Relaxed structures: HgZnSe2

A uniaxial stress strained HgZnSe2 along [0001]. Positive strain is tensile. The atoms and the rest of the lattice relaxed, so that the only stress is the imposed one.

HgZnSe2 (P3m1), -2% uniaxial strain along [0001], relaxed in PBEsol (VASP):
{"group": "P3m1", "cell": {"a": 4.172, "c": 6.739}, "sites": [["Hg", "1c", "2/3", "1/3", 0.5066], ["Se", "1b", "1/3", "2/3", 0.3544], ["Se", "1c", "2/3", "1/3", 0.8948], ["Zn", "1b", "1/3", "2/3", 0.9942]]}

HgZnSe2 (P3m1), -1% uniaxial strain along [0001], relaxed in PBEsol (VASP):
{"group": "P3m1", "cell": {"a": 4.158, "c": 6.808}, "sites": [["Hg", "1c", "2/3", "1/3", 0.5082], ["Se", "1b", "1/3", "2/3", 0.3531], ["Se", "1c", "2/3", "1/3", 0.8932], ["Zn", "1b", "1/3", "2/3", 0.9955]]}

HgZnSe2 (P3m1), +1% uniaxial strain along [0001], relaxed in PBEsol (VASP):
{"group": "P3m1", "cell": {"a": 4.132, "c": 6.946}, "sites": [["Hg", "1c", "2/3", "1/3", 0.5111], ["Se", "1b", "1/3", "2/3", 0.3506], ["Se", "1c", "2/3", "1/3", 0.8904], ["Zn", "1b", "1/3", "2/3", 0.9979]]}

HgZnSe2 (P3m1), +2% uniaxial strain along [0001], relaxed in PBEsol (VASP):
{"group": "P3m1", "cell": {"a": 4.119, "c": 7.014}, "sites": [["Hg", "1c", "2/3", "1/3", 0.5124], ["Se", "1b", "1/3", "2/3", 0.3495], ["Se", "1c", "2/3", "1/3", 0.889], ["Zn", "1b", "1/3", "2/3", 0.999]]}

HgZnSe2 (P3m1), +2% uniaxial strain along [0001], other dimensions held, relaxed in PBEsol (VASP):
{"group": "P3m1", "cell": {"a": 4.145, "c": 7.014}, "sites": [["Hg", "1c", "2/3", "1/3", 0.5112], ["Se", "1b", "1/3", "2/3", 0.3505], ["Se", "1c", "2/3", "1/3", 0.8894], ["Zn", "1b", "1/3", "2/3", 0.9988]]}
